Relaxed structures: Mg2Pb

In Mg2Pb, every Mg atom was replaced by Cd or In. Each began in the structure of Mg2Pb, and the atoms and the lattice relaxed within its symmetry.

Mg2Pb (Fm-3m), relaxed in LDA (VASP):
{"group": "Fm-3m", "cell": {"a": 6.792}, "sites": [["Mg", "8c", 0.25, 0.25, 0.25], ["Pb", "4a", 0, 0, 0]]}

Mg2Pb (Fm-3m), relaxed in vdW-DF-cx (SIESTA):
{"group": "Fm-3m", "cell": {"a": 6.892}, "sites": [["Mg", "8c", 0.25, 0.25, 0.25], ["Pb", "4a", 0, 0, 0]]}

Cd2Pb (Fm-3m), unstable to distortion according to a learned potential, relaxed in PBEsol (GPAW):
{"group": "Fm-3m", "cell": {"a": 6.946}, "sites": [["Cd", "8c", 0.25, 0.25, 0.25], ["Pb", "4a", 0, 0, 0]]}

Cd2Pb (Fm-3m), unstable to distortion according to a learned potential, relaxed in LDA (VASP):
{"group": "Fm-3m", "cell": {"a": 6.891}, "sites": [["Cd", "8c", 0.25, 0.25, 0.25], ["Pb", "4a", 0, 0, 0]]}

Cd2Pb (Fm-3m), unstable to distortion according to a learned potential, relaxed in vdW-DF-cx (SIESTA):
{"group": "Fm-3m", "cell": {"a": 7.002}, "sites": [["Cd", "8c", 0.25, 0.25, 0.25], ["Pb", "4a", 0, 0, 0]]}

In2Pb (Fm-3m), unstable to distortion according to a learned potential, relaxed in r2SCAN (VASP):
{"group": "Fm-3m", "cell": {"a": 7.328}, "sites": [["In", "8c", 0.25, 0.25, 0.25], ["Pb", "4a", 0, 0, 0]]}

In2Pb (Fm-3m), unstable to distortion according to a learned potential, relaxed in PBEsol (GPAW):
{"group": "Fm-3m", "cell": {"a": 7.226}, "sites": [["In", "8c", 0.25, 0.25, 0.25], ["Pb", "4a", 0, 0, 0]]}

In2Pb (Fm-3m), unstable to distortion according to a learned potential, relaxed in LDA (VASP):
{"group": "Fm-3m", "cell": {"a": 7.181}, "sites": [["In", "8c", 0.25, 0.25, 0.25], ["Pb", "4a", 0, 0, 0]]}

In2Pb (Fm-3m), unstable to distortion according to a learned potential, relaxed in vdW-DF-cx (SIESTA):
{"group": "Fm-3m", "cell": {"a": 7.325}, "sites": [["In", "8c", 0.25, 0.25, 0.25], ["Pb", "4a", 0, 0, 0]]}

Cd2Pb (Fm-3m), held on the lattice of Mg2Pb, relaxed in r2SCAN (VASP):
{"group": "Fm-3m", "cell": {"a": 6.823}, "sites": [["Cd", "8c", 0.25, 0.25, 0.25], ["Pb", "4a", 0, 0, 0]]}

Cd2Pb (Fm-3m), held on the lattice of Mg2Pb, relaxed in PBEsol (GPAW):
{"group": "Fm-3m", "cell": {"a": 6.819}, "sites": [["Cd", "8c", 0.25, 0.25, 0.25], ["Pb", "4a", 0, 0, 0]]}

Cd2Pb (Fm-3m), held on the lattice of Mg2Pb, relaxed in LDA (VASP):
{"group": "Fm-3m", "cell": {"a": 6.792}, "sites": [["Cd", "8c", 0.25, 0.25, 0.25], ["Pb", "4a", 0, 0, 0]]}

Cd2Pb (Fm-3m), held on the lattice of Mg2Pb, relaxed in vdW-DF-cx (SIESTA):
{"group": "Fm-3m", "cell": {"a": 6.892}, "sites": [["Cd", "8c", 0.25, 0.25, 0.25], ["Pb", "4a", 0, 0, 0]]}
